Computed properties of ScNi4Pt (Cmmm)

This crystal was built from ScNi5 (P6/mmm) by replacing 20% of the Ni by Pt in an ordered pattern.

Structure relaxed by r2SCAN in the program VASP. Relaxed separately: the machine-learned potential MACE-MPA-0.

Computing times, on virtual CPUs of a shared Intel Xeon server
Method | k-points | One run
r2SCAN (VASP) | 10×10×10 | 3.6 min on 6 CPUs
MACE-MPA-0 | n/a | under 1 s on 1 CPU
One run is the wall time to compute the 6-atom cell from scratch, at fixed geometry with those k-points, plus any analysis of its bands, orbitals and charges, which differs between methods.

The properties listed below are for a state with no moment on Ni. The density of states is a broadened average over interpolated bands, and can be 20% or more from the value at the Fermi level itself. A review of the runs doubts the density of states and formation energy from r2SCAN (VASP), as a missing or small moment may come from starting with too little spin, or none.

The crystal is orthorhombic, Cmmm (No. 65), with a = 4.652 Å, b = 8.721 Å, c = 3.968 Å. Its sites are Sc 2a (0, 0, 0); Pt 2c (0, 1/2, 1/2); Ni 4i (0, 0.319, 0), 4f (1/4, 1/4, 1/2).

Property | r2SCAN | MACE-MPA-0
Formation energy (eV/atom) | −0.382 | −0.378
Volume per atom (Å³) | 13.42 | 13.85
Bulk modulus (GPa) | n/a | 166
Density of states within 0.4 eV of E_F (states/eV per atom) | 1.05 | n/a

It has no band gap in r2SCAN, and the states at the Fermi level are mainly Ni d.

At 0 K, MACE-MPA-0 finds it unstable, with imaginary vibration at the zone centre (down to 27i cm⁻¹).